Relaxed structures: La5Rh2Bi

One point defect at a time was put into La5Rh2Bi: Rh-on-Bi antisite; Bi interstitial. The perfect cell has 32 atoms. Its lattice was held, and the atoms relaxed.

La5Rh2Bi (Fmmm), relaxed in r2SCAN:
{"group": "Fmmm", "cell": {"a": 11.595, "b": 11.595, "c": 14.079}, "sites": [["Bi", "8f", 0.25, 0.25, 0.25], ["La", "8e", 0.25, 0.25, 0], ["La", "16m", 0, 0.157, 0.1336], ["La", "16n", 0.1562, 0, 0.3666], ["Rh", "8g", 0.147, 0, 0], ["Rh", "8h", 0, 0.1469, 0.5]]}

La5Rh2Bi (Fmmm), relaxed in PBEsol:
{"group": "Fmmm", "cell": {"a": 11.392, "b": 11.392, "c": 13.849}, "sites": [["Bi", "8f", 0.25, 0.25, 0.25], ["La", "8e", 0.25, 0.25, 0], ["La", "16m", 0, 0.1576, 0.1347], ["La", "16n", 0.1581, 0, 0.3654], ["Rh", "8g", 0.1412, 0, 0], ["Rh", "8h", 0, 0.1419, 0.5]]}

La5Rh2Bi (Fmmm), relaxed in r2SCAN+D3(BJ)-ATM:
{"group": "Fmmm", "cell": {"a": 11.543, "b": 11.543, "c": 13.973}, "sites": [["Bi", "8f", 0.25, 0.25, 0.25], ["La", "8e", 0.25, 0.25, 0], ["La", "16m", 0, 0.1568, 0.1344], ["La", "16n", 0.1562, 0, 0.3657], ["Rh", "8g", 0.1466, 0, 0], ["Rh", "8h", 0, 0.1462, 0.5]]}

A neutral Rh-on-Bi antisite in La5Rh2Bi (Fmmm), 32-atom cell, relaxed in r2SCAN:
{"group": "C222", "cell": {"a": 11.595, "b": 14.079, "c": 11.595}, "sites": [["Bi", "2a", 0, 0, 0], ["Bi", "2c", 0, 0.5, 0.5], ["Bi", "2d", 0, 0, 0.5], ["La", "4g", 0, 0.2331, 0], ["La", "4h", 0, 0.2537, 0.5], ["La", "8l", 0.0709, 0.3846, 0.7671], ["La", "8l", 0.1102, 0.118, 0.7476], ["La", "8l", 0.2323, 0.3862, 0.0801], ["La", "8l", 0.2492, 0.3822, 0.4006], ["Rh", "2b", 0, 0.5, 0], ["Rh", "4k", 0.25, 0.25, 0.6005], ["Rh", "4k", 0.25, 0.25, 0.8887], ["Rh", "8l", 0.1075, 0.2487, 0.2475]]}

A neutral Rh-on-Bi antisite in La5Rh2Bi (Fmmm), 32-atom cell, relaxed in PBEsol:
{"group": "C222", "cell": {"a": 11.392, "b": 13.849, "c": 11.392}, "sites": [["Bi", "2a", 0, 0, 0], ["Bi", "2c", 0, 0.5, 0.5], ["Bi", "2d", 0, 0, 0.5], ["La", "4g", 0, 0.2364, 0], ["La", "4h", 0, 0.2537, 0.5], ["La", "8l", 0.0755, 0.387, 0.7654], ["La", "8l", 0.1035, 0.1165, 0.7486], ["La", "8l", 0.233, 0.3876, 0.0799], ["La", "8l", 0.2493, 0.3833, 0.4014], ["Rh", "2b", 0, 0.5, 0], ["Rh", "4k", 0.25, 0.25, 0.6058], ["Rh", "4k", 0.25, 0.25, 0.8843], ["Rh", "8l", 0.1105, 0.2481, 0.246]]}

A neutral Rh-on-Bi antisite in La5Rh2Bi (Fmmm), 32-atom cell, relaxed in r2SCAN+D3(BJ)-ATM:
{"group": "C222", "cell": {"a": 11.543, "b": 13.973, "c": 11.543}, "sites": [["Bi", "2a", 0, 0, 0], ["Bi", "2c", 0, 0.5, 0.5], ["Bi", "2d", 0, 0, 0.5], ["La", "4g", 0, 0.2351, 0], ["La", "4h", 0, 0.2533, 0.5], ["La", "8l", 0.0738, 0.3857, 0.7662], ["La", "8l", 0.1079, 0.1167, 0.7483], ["La", "8l", 0.2329, 0.387, 0.0813], ["La", "8l", 0.2491, 0.3831, 0.4009], ["Rh", "2b", 0, 0.5, 0], ["Rh", "4k", 0.25, 0.25, 0.6024], ["Rh", "4k", 0.25, 0.25, 0.888], ["Rh", "8l", 0.1079, 0.2482, 0.2477]]}

A neutral Bi interstitial in La5Rh2Bi (Fmmm), 32-atom cell, relaxed in r2SCAN:
33
Lattice="-4.0996 4.0996 7.0397 4.0996 -4.0996 7.0397 8.1991 8.1991 0" pbc="T T T"
La 4.155 4.48 0.467
La 6.016 7.125 1.704
La 2.806 1.438 2.019
Rh 4.072 6.668 3.206
Bi 0.177 0.05 3.705
Bi 4.043 3.898 3.887
La 5.34 9.338 5.046
La 6.887 5.249 5.058
La 2.922 -1.406 5.231
La 5.435 1.153 5.405
La 1.081 2.872 5.434
La 2.508 6.795 5.417
La -3.708 4.03 6.911
Rh 9.372 5.429 7.016
Rh 3.103 9.341 6.985
Rh 5.325 -1.202 7.137
La 0.239 -0.155 7.116
Rh 7.228 2.826 7.192
Rh -1.222 2.926 7.171
La 3.998 3.65 7.277
Rh 1.101 5.227 7.334
Bi 5.222 6.934 7.295
Rh 3.067 1.215 7.41
La 3.07 -1.234 8.991
La 7.182 5.029 9.059
La 5.565 9.622 9.085
La 1.117 2.908 9.151
La 2.586 6.77 9.171
La 5.497 1.246 9.299
Bi 8.28 8.089 10.564
Bi 4.124 4.198 10.697
La 2.85 1.491 12.241
La 5.523 6.914 12.207

A neutral Bi interstitial in La5Rh2Bi (Fmmm), 32-atom cell, relaxed in PBEsol:
33
Lattice="-4.0277 4.0277 6.9243 4.0277 -4.0277 6.9243 8.0554 8.0554 0" pbc="T T T"
La 4.068 4.37 0.458
La 5.945 6.942 1.674
La 2.757 1.405 1.998
Rh 3.968 6.536 3.132
Bi 0.186 0.038 3.647
Bi 3.97 3.836 3.837
La 5.253 9.2 4.934
La 6.783 5.175 4.968
La 2.88 -1.373 5.147
La 5.338 1.148 5.291
La 1.112 2.807 5.318
La 2.428 6.66 5.322
La -3.676 3.976 6.795
Rh 9.218 5.27 6.917
Rh 3.104 9.094 6.878
Rh 5.203 -1.152 7.038
La 0.228 -0.098 6.991
Rh -1.156 2.887 7.005
Rh 7.103 2.815 7.103
La 3.998 3.627 7.173
Rh 1.002 5.121 7.194
Bi 5.128 6.831 7.168
Rh 2.996 1.149 7.282
La 2.97 -1.268 8.878
La 5.494 9.48 8.94
La 1.13 2.862 9.029
La 7.071 4.985 8.959
La 2.543 6.698 9.031
La 5.365 1.194 9.149
Bi 8.133 7.972 10.393
Bi 4.044 4.136 10.517
La 2.792 1.447 12.02
La 5.396 6.811 12

A neutral Bi interstitial in La5Rh2Bi (Fmmm), 32-atom cell, relaxed in r2SCAN+D3(BJ)-ATM:
33
Lattice="-4.0811 4.0811 6.9863 4.0811 -4.0811 6.9863 8.1621 8.1621 0" pbc="T T T"
La 4.124 4.449 0.45
La 5.992 7.073 1.686
La 2.801 1.425 2.016
Rh 4.049 6.638 3.185
Bi 0.175 0.052 3.671
Bi 4.025 3.884 3.86
La 6.862 5.232 5.015
La 5.319 9.304 5.003
La 2.911 -1.393 5.181
La 5.406 1.146 5.349
La 1.085 2.865 5.381
La 2.488 6.761 5.382
La -3.698 4.023 6.872
Rh 3.095 9.286 6.931
Rh 9.342 5.39 6.961
Rh 5.294 -1.194 7.079
La 0.244 -0.135 7.058
Rh 7.191 2.82 7.133
Rh -1.215 2.911 7.108
La 3.996 3.637 7.229
Bi 5.202 6.904 7.243
Rh 1.084 5.212 7.283
Rh 3.044 1.202 7.353
La 3.045 -1.239 8.936
La 7.159 5.016 9.001
La 5.539 9.578 9.03
La 1.119 2.901 9.093
La 2.584 6.754 9.119
La 5.462 1.225 9.231
Bi 8.244 8.056 10.483
Bi 4.106 4.175 10.619
La 2.835 1.466 12.128
La 5.491 6.888 12.099
